Relaxed structures: Hg3Zn3SeTe5

In Hg3Zn3SeTe5, every Zn atom was replaced by Mg or Cd. Each began in the structure of Hg3Zn3SeTe5, and the atoms and the lattice relaxed within its symmetry.

Hg3Zn3SeTe5 (P3m1), relaxed in LDA (CP2K):
{"group": "P3m1", "cell": {"a": 4.352, "c": 21.653}, "sites": [["Hg", "1a", 0, 0, 0.1622], ["Hg", "1a", 0, 0, 0.5014], ["Hg", "1a", 0, 0, 0.8232], ["Se", "1a", 0, 0, 0.7024], ["Te", "1a", 0, 0, 0.0342], ["Te", "1a", 0, 0, 0.3733], ["Te", "1b", "1/3", "2/3", 0.2151], ["Te", "1b", "1/3", "2/3", 0.5541], ["Te", "1b", "1/3", "2/3", 0.8762], ["Zn", "1b", "1/3", "2/3", 0.3359], ["Zn", "1b", "1/3", "2/3", 0.6753], ["Zn", "1b", "1/3", "2/3", 0.9967]]}

Hg3Mg3SeTe5 (P3m1), relaxed in PBEsol (VASP):
{"group": "P3m1", "cell": {"a": 4.537, "c": 22.099}, "sites": [["Hg", "1a", 0, 0, 0.1646], ["Hg", "1a", 0, 0, 0.5053], ["Hg", "1a", 0, 0, 0.8235], ["Mg", "1b", "1/3", "2/3", 0.3369], ["Mg", "1b", "1/3", "2/3", 0.6779], ["Mg", "1b", "1/3", "2/3", 0.9961], ["Se", "1a", 0, 0, 0.7025], ["Te", "1a", 0, 0, 0.0367], ["Te", "1a", 0, 0, 0.3775], ["Te", "1b", "1/3", "2/3", 0.2097], ["Te", "1b", "1/3", "2/3", 0.5505], ["Te", "1b", "1/3", "2/3", 0.8689]]}

Hg3Mg3SeTe5 (P3m1), relaxed in LDA (CP2K):
{"group": "P3m1", "cell": {"a": 4.514, "c": 22.022}, "sites": [["Hg", "1a", 0, 0, 0.1649], ["Hg", "1a", 0, 0, 0.5052], ["Hg", "1a", 0, 0, 0.8234], ["Mg", "1b", "1/3", "2/3", 0.3367], ["Mg", "1b", "1/3", "2/3", 0.6771], ["Mg", "1b", "1/3", "2/3", 0.9963], ["Se", "1a", 0, 0, 0.703], ["Te", "1a", 0, 0, 0.0374], ["Te", "1a", 0, 0, 0.3777], ["Te", "1b", "1/3", "2/3", 0.2096], ["Te", "1b", "1/3", "2/3", 0.5498], ["Te", "1b", "1/3", "2/3", 0.8689]]}

Hg3Cd3SeTe5 (P3m1), relaxed in PBEsol (VASP):
{"group": "P3m1", "cell": {"a": 4.551, "c": 22.372}, "sites": [["Cd", "1b", "1/3", "2/3", 0.3349], ["Cd", "1b", "1/3", "2/3", 0.675], ["Cd", "1b", "1/3", "2/3", 0.9955], ["Hg", "1a", 0, 0, 0.1648], ["Hg", "1a", 0, 0, 0.5043], ["Hg", "1a", 0, 0, 0.8257], ["Se", "1a", 0, 0, 0.7062], ["Te", "1a", 0, 0, 0.0388], ["Te", "1a", 0, 0, 0.3782], ["Te", "1b", "1/3", "2/3", 0.2089], ["Te", "1b", "1/3", "2/3", 0.5483], ["Te", "1b", "1/3", "2/3", 0.8695]]}

Hg3Cd3SeTe5 (P3m1), relaxed in LDA (CP2K):
{"group": "P3m1", "cell": {"a": 4.518, "c": 22.238}, "sites": [["Cd", "1b", "1/3", "2/3", 0.3349], ["Cd", "1b", "1/3", "2/3", 0.6753], ["Cd", "1b", "1/3", "2/3", 0.9952], ["Hg", "1a", 0, 0, 0.1646], ["Hg", "1a", 0, 0, 0.5044], ["Hg", "1a", 0, 0, 0.8252], ["Se", "1a", 0, 0, 0.7062], ["Te", "1a", 0, 0, 0.0388], ["Te", "1a", 0, 0, 0.3784], ["Te", "1b", "1/3", "2/3", 0.209], ["Te", "1b", "1/3", "2/3", 0.5486], ["Te", "1b", "1/3", "2/3", 0.8694]]}

Hg3Cd3SeTe5 (P3m1), held on the lattice of Hg3Zn3SeTe5, relaxed in r2SCAN (VASP):
{"group": "P3m1", "cell": {"a": 4.42, "c": 21.962}, "sites": [["Cd", "1b", "1/3", "2/3", 0.3347], ["Cd", "1b", "1/3", "2/3", 0.6756], ["Cd", "1b", "1/3", "2/3", 0.9947], ["Hg", "1a", 0, 0, 0.1639], ["Hg", "1a", 0, 0, 0.504], ["Hg", "1a", 0, 0, 0.8243], ["Se", "1a", 0, 0, 0.7054], ["Te", "1a", 0, 0, 0.039], ["Te", "1a", 0, 0, 0.3791], ["Te", "1b", "1/3", "2/3", 0.2098], ["Te", "1b", "1/3", "2/3", 0.5498], ["Te", "1b", "1/3", "2/3", 0.8697]]}

Hg3Cd3SeTe5 (P3m1), held on the lattice of Hg3Zn3SeTe5, relaxed in PBEsol (VASP):
{"group": "P3m1", "cell": {"a": 4.386, "c": 21.79}, "sites": [["Cd", "1b", "1/3", "2/3", 0.3347], ["Cd", "1b", "1/3", "2/3", 0.6759], ["Cd", "1b", "1/3", "2/3", 0.9945], ["Hg", "1a", 0, 0, 0.1639], ["Hg", "1a", 0, 0, 0.504], ["Hg", "1a", 0, 0, 0.8241], ["Se", "1a", 0, 0, 0.7052], ["Te", "1a", 0, 0, 0.039], ["Te", "1a", 0, 0, 0.3791], ["Te", "1b", "1/3", "2/3", 0.2098], ["Te", "1b", "1/3", "2/3", 0.5499], ["Te", "1b", "1/3", "2/3", 0.8698]]}

Hg3Cd3SeTe5 (P3m1), held on the lattice of Hg3Zn3SeTe5, relaxed in LDA (CP2K):
{"group": "P3m1", "cell": {"a": 4.352, "c": 21.653}, "sites": [["Cd", "1b", "1/3", "2/3", 0.3347], ["Cd", "1b", "1/3", "2/3", 0.6762], ["Cd", "1b", "1/3", "2/3", 0.9943], ["Hg", "1a", 0, 0, 0.1637], ["Hg", "1a", 0, 0, 0.5042], ["Hg", "1a", 0, 0, 0.8236], ["Se", "1a", 0, 0, 0.7051], ["Te", "1a", 0, 0, 0.039], ["Te", "1a", 0, 0, 0.3793], ["Te", "1b", "1/3", "2/3", 0.21], ["Te", "1b", "1/3", "2/3", 0.5504], ["Te", "1b", "1/3", "2/3", 0.8697]]}
